Relaxed structures: MgO

The outermost plane of Mg on both faces of a (0001) film of MgO was replaced by Ni or Zn. The film has 10 atoms in its cell. They relaxed, at the in-plane lattice that an earlier step gave it.

A (0001) film of MgO, about 11 Å thick, relaxed in PBE (VASP):
10
Lattice="3.5223 0 0 -1.7612 3.0504 0 0 0 21.4608" pbc="T T F"
O 1.761 1.017 6.47
Mg 0 2.034 6.531
Mg 1.761 1.017 8.61
O 0 2.034 8.62
O 1.761 1.017 10.73
Mg 0 2.034 10.73
O 0 2.034 12.841
Mg 1.761 1.017 12.851
Mg 0 2.034 14.929
O 1.761 1.017 14.99

A (0001) film of MgO, about 11 Å thick, relaxed in LDA (SIESTA):
10
Lattice="3.5223 0 0 -1.7612 3.0504 0 0 0 21.4608" pbc="T T F"
O 1.761 1.017 6.574
Mg 0 2.034 6.624
Mg 1.761 1.017 8.659
O 0 2.034 8.67
O 1.761 1.017 10.73
Mg 0 2.034 10.73
Mg 1.761 1.017 12.802
O 0 2.034 12.791
Mg 0 2.034 14.837
O 1.761 1.017 14.887

A (0001) film of MgO, about 11 Å thick, with Ni for the outermost Mg, spin-polarized, relaxed in PBE (VASP):
10
Lattice="3.5223 0 0 -1.7612 3.0504 0 0 0 21.5366" pbc="T T F"
O 1.761 1.017 6.538
Ni 0 2.034 6.598
Mg 1.761 1.017 8.616
O 0 2.034 8.668
O 1.761 1.017 10.768
Mg 0 2.034 10.768
Mg 1.761 1.017 12.921
O 0 2.034 12.869
Ni 0 2.034 14.938
O 1.761 1.017 14.998

A (0001) film of MgO, about 11 Å thick, with Ni for the outermost Mg, spin-polarized, relaxed in LDA (SIESTA):
10
Lattice="3.5223 0 0 -1.7612 3.0504 0 0 0 21.5366" pbc="T T F"
O 1.761 1.017 6.639
Ni 0 2.034 6.722
Mg 1.761 1.017 8.672
O 0 2.034 8.719
O 1.761 1.017 10.768
Mg 0 2.034 10.768
O 0 2.034 12.818
Mg 1.761 1.017 12.865
Ni 0 2.034 14.815
O 1.761 1.017 14.898

A (0001) film of MgO, about 11 Å thick, with Zn for the outermost Mg, relaxed in PBE (VASP):
10
Lattice="3.5223 0 0 -1.7612 3.0504 0 0 0 21.5366" pbc="T T F"
O 1.761 1.017 6.473
Zn 0 2.034 6.5
Mg 1.761 1.017 8.628
O 0 2.034 8.664
O 1.761 1.017 10.768
Mg 0 2.034 10.768
Mg 1.761 1.017 12.908
O 0 2.034 12.873
Zn 0 2.034 15.037
O 1.761 1.017 15.064

A (0001) film of MgO, about 11 Å thick, with Zn for the outermost Mg, relaxed in LDA (SIESTA):
10
Lattice="3.5223 0 0 -1.7612 3.0504 0 0 0 21.5366" pbc="T T F"
O 1.761 1.017 6.598
Zn 0 2.034 6.641
Mg 1.761 1.017 8.679
O 0 2.034 8.714
O 1.761 1.017 10.768
Mg 0 2.034 10.768
O 0 2.034 12.823
Mg 1.761 1.017 12.857
O 1.761 1.017 14.938
Zn 0 2.034 14.896
